Relaxed structures: SnGe

Hydrostatic pressure was applied to SnGe. The atoms and the lattice relaxed at each pressure.

SnGe (Pmma), relaxed in SOGGA (VASP):
{"group": "Pmma", "cell": {"a": 4.281, "b": 4.306, "c": 6.127}, "sites": [["Ge", "2f", 0.25, 0.5, 0.3915], ["Sn", "2e", 0.25, 0, 0.1432]]}

SnGe (Pmma), at 2 GPa, relaxed in r2SCAN (VASP):
{"group": "Pmma", "cell": {"a": 4.259, "b": 4.29, "c": 6.102}, "sites": [["Ge", "2f", 0.25, 0.5, 0.3909], ["Sn", "2e", 0.25, 0, 0.1433]]}

SnGe (Pmma), at 2 GPa, relaxed in PBEsol (Quantum ESPRESSO):
{"group": "Pmma", "cell": {"a": 4.247, "b": 4.272, "c": 6.077}, "sites": [["Ge", "2f", 0.25, 0.5, 0.3915], ["Sn", "2e", 0.25, 0, 0.1432]]}

SnGe (Pmma), at 2 GPa, relaxed in SOGGA (VASP):
{"group": "Pmma", "cell": {"a": 4.23, "b": 4.259, "c": 6.059}, "sites": [["Ge", "2f", 0.25, 0.5, 0.3917], ["Sn", "2e", 0.25, 0, 0.1437]]}

SnGe (Pmma), at 2 GPa, relaxed in WC (SIESTA):
{"group": "Pmma", "cell": {"a": 4.286, "b": 4.308, "c": 6.13}, "sites": [["Ge", "2f", 0.25, 0.5, 0.3908], ["Sn", "2e", 0.25, 0, 0.1427]]}

SnGe (Pmma), at 4 GPa, relaxed in r2SCAN (VASP):
{"group": "Pmma", "cell": {"a": 4.212, "b": 4.249, "c": 6.045}, "sites": [["Ge", "2f", 0.25, 0.5, 0.3911], ["Sn", "2e", 0.25, 0, 0.1437]]}

SnGe (Pmma), at 4 GPa, relaxed in PBEsol (Quantum ESPRESSO):
{"group": "Pmma", "cell": {"a": 4.2, "b": 4.231, "c": 6.018}, "sites": [["Ge", "2f", 0.25, 0.5, 0.3917], ["Sn", "2e", 0.25, 0, 0.1437]]}

SnGe (Pmma), at 4 GPa, relaxed in SOGGA (VASP):
{"group": "Pmma", "cell": {"a": 4.185, "b": 4.22, "c": 6.001}, "sites": [["Ge", "2f", 0.25, 0.5, 0.3919], ["Sn", "2e", 0.25, 0, 0.1441]]}

SnGe (Pmma), at 4 GPa, relaxed in WC (SIESTA):
{"group": "Pmma", "cell": {"a": 4.238, "b": 4.265, "c": 6.067}, "sites": [["Ge", "2f", 0.25, 0.5, 0.3912], ["Sn", "2e", 0.25, 0, 0.1431]]}

SnGe (Pmma), at 6 GPa, relaxed in r2SCAN (VASP):
{"group": "Pmma", "cell": {"a": 4.172, "b": 4.213, "c": 5.994}, "sites": [["Ge", "2f", 0.25, 0.5, 0.3913], ["Sn", "2e", 0.25, 0, 0.1441]]}

SnGe (Pmma), at 6 GPa, relaxed in SOGGA (VASP):
{"group": "Pmma", "cell": {"a": 4.144, "b": 4.187, "c": 5.95}, "sites": [["Ge", "2f", 0.25, 0.5, 0.392], ["Sn", "2e", 0.25, 0, 0.1446]]}

SnGe (Pmma), at 6 GPa, relaxed in WC (SIESTA):
{"group": "Pmma", "cell": {"a": 4.199, "b": 4.227, "c": 6.013}, "sites": [["Ge", "2f", 0.25, 0.5, 0.3914], ["Sn", "2e", 0.25, 0, 0.1434]]}
